Crystal record: CdHg4Zn3S8 (P3m1)

The starting structure is that of ZnS (P6_3mc), with 1/2 of the Zn replaced by Hg and 1/8 of the Zn replaced by Cd in one ordered arrangement.

r2SCAN: meta-GGA DFT (our DFT code), gave the structure
HSE06: hybrid DFT (VASP), at the r2SCAN geometry

Computing times, on virtual CPUs of a shared AMD EPYC server
Method | k-points | One run
r2SCAN (our DFT code) | 7×7×1 | 75 s on 1 CPU
r2SCAN+D4 (our DFT code) | 7×7×1 | 32 s on 1 CPU
OFR2 (VASP) | 7×7×1 | not given
HSE06 (VASP) | 4×4×1 | not given
HSE12s (our DFT code) | 4×4×1 | 68 s on 2 CPUs
One run is the wall time to compute the 16-atom cell from scratch, at fixed geometry with those k-points, plus any analysis of its bands, orbitals and charges, which differs between methods.

Spin-orbit coupling is left out of the properties listed below, though the crystal holds Hg. The formation energy's elemental references include the S8 molecule. For the thermal conductivity, force constants were fitted to randomly displaced supercells, with k-meshes of their own, for the phonons' Boltzmann equation with three-phonon, four-phonon and isotope scattering. The crystal is perfect, ordered and at its 0 K volume, and conduction and scattering by electrons are left out. With r2SCAN or PBEsol, half of about 90 measured crystals came within a fifth and nine in ten within a factor of 2, not counting the softest and most anharmonic, for which no value is given. Heat that tunnels between modes is added, by Wigner's formula. Where vibrations are sensitive to thermal motion, as here, PBEsol has typically come out a sixth too low. A random alloy can conduct several times less than an ordered one, and tens of times less if its masses differ widely. A learned potential lacks long-range dipole forces, and is typically 10 to 25% from DFT. A review of the runs doubts the band gap from WC (Quantum ESPRESSO), as a threshold in the analysis may have set a very small gap to zero, or decided whether a gap counts as direct.

data_CdHg4Zn3S8
_symmetry_space_group_name_H-M 'P3m1'
_symmetry_Int_Tables_number 156
_cell_length_a 4.019
_cell_length_b 4.019
_cell_length_c 26.793
_cell_angle_alpha 90
_cell_angle_beta 90
_cell_angle_gamma 120
loop_
_atom_site_label
_atom_site_fract_x
_atom_site_fract_y
_atom_site_fract_z
S1 0 0 0.0897
S2 0.3333 0.6667 0.22
S3 0 0 0.3528
S4 0.3333 0.6667 0.4862
S5 0 0 0.599
S6 0.3333 0.6667 0.7121
S7 0 0 0.8244
S8 0.3333 0.6667 0.9569
Zn1 0 0 0.5119
Zn2 0.3333 0.6667 0.6251
Zn3 0 0 0.7377
Cd1 0.3333 0.6667 0.1257
Hg1 0 0 0.9954
Hg2 0 0 0.2587
Hg3 0.3333 0.6667 0.3915
Hg4 0.3333 0.6667 0.8628

At 0 K, r2SCAN finds no imaginary vibration at the zone centre.

Method | Band gap (eV) | Formation energy (eV/atom) | Volume per atom (Å³) | Mean lattice thermal conductivity at 300 K (W/(m K))
r2SCAN | 0.46 | −0.553 | 23.42 | 0.850
HSE06 | 1.08 | n/a | n/a | n/a

In r2SCAN the gap is direct; the valence edge is mainly S p; the conduction edge is mainly Hg s and S s. WC in the program Quantum ESPRESSO disagrees on the band gap, giving 0.00 eV. Local-orbital LDA in the program CP2K disagrees on the band gap, giving 0.02 eV.